Mg5AsP7 (Cm)

Mg5AsP7 was modelled from Ca5P8 (C2/m) by replacing 12.5% of the P by As in an ordered pattern, then replacing Ca by Mg.

Structure relaxed by r2SCAN in our DFT code. Also run on that structure: G0W0@r2SCAN (VASP). Relaxed separately: PBEsol (our DFT code).

Computing times, on virtual CPUs of a shared AMD EPYC server
Method | k-points | One run
r2SCAN (our DFT code) | 5×5×4 | 1.9 min on 1 CPU
PBEsol (our DFT code) | 5×5×4 | 52 s on 1 CPU
r2SCAN+D4 (our DFT code) | 5×5×4 | 66 s on 1 CPU
mTASK (VASP) | 5×5×4 | not given
ωB97X (VASP) | 3×3×2 | not given
HSE06 (VASP) | 3×3×2 | not given
G0W0@r2SCAN (VASP) | 3×3×2 | not given
evGW0@r2SCAN (VASP) | 3×3×2 | not given
One run is the wall time to compute the 13-atom cell from scratch, at fixed geometry with those k-points, plus any analysis of its bands, orbitals and charges, which differs between methods.

The G0W0@r2SCAN gap is rough, as its basis and k-mesh aren't fully converged. The formation energy's elemental references include orthorhombic P.

Monoclinic, Cm (No. 8), with a = 6.472 Å, b = 11.142 Å, c = 7.060 Å, β = 107.8°
As 2a (0.250, 0, 0.744)
P 2a (0.741, 0, 0.255), 2a (0.448, 0, 0.332), 2a (0.562, 0, 0.667), 4b (0.243, 0.3379, 0.747), 4b (0.260, 0.1609, 0.254)
Mg 2a (0.994, 0, 0.006), 4b (0.004, 0.3292, 0.001), 4b (0.496, 0.3306, 0.497)

Method | Band gap (eV) | Formation energy (eV/atom) | Volume per atom (Å³) | Bulk modulus (GPa)
r2SCAN | 0.74 | −0.503 | 18.64 | n/a
G0W0@r2SCAN | 1.18 | n/a | n/a | n/a
PBEsol | 0.30 | −0.422 | 18.34 | 66

In r2SCAN the gap is indirect; the valence edge is mainly P p and As p; the conduction edge is mainly P p, Mg s and P s. The self-consistent evGW0@r2SCAN in the program VASP gives a band gap of 1.20 eV. ωB97X typically makes a semiconductor's gap 4.2 eV too wide. The hybrid ωB97X in the program VASP disagrees on the band gap, giving 5.43 eV. mTASK in the program VASP disagrees on the band gap, giving 1.59 eV.

At 0 K, r2SCAN finds no imaginary vibration at the zone centre.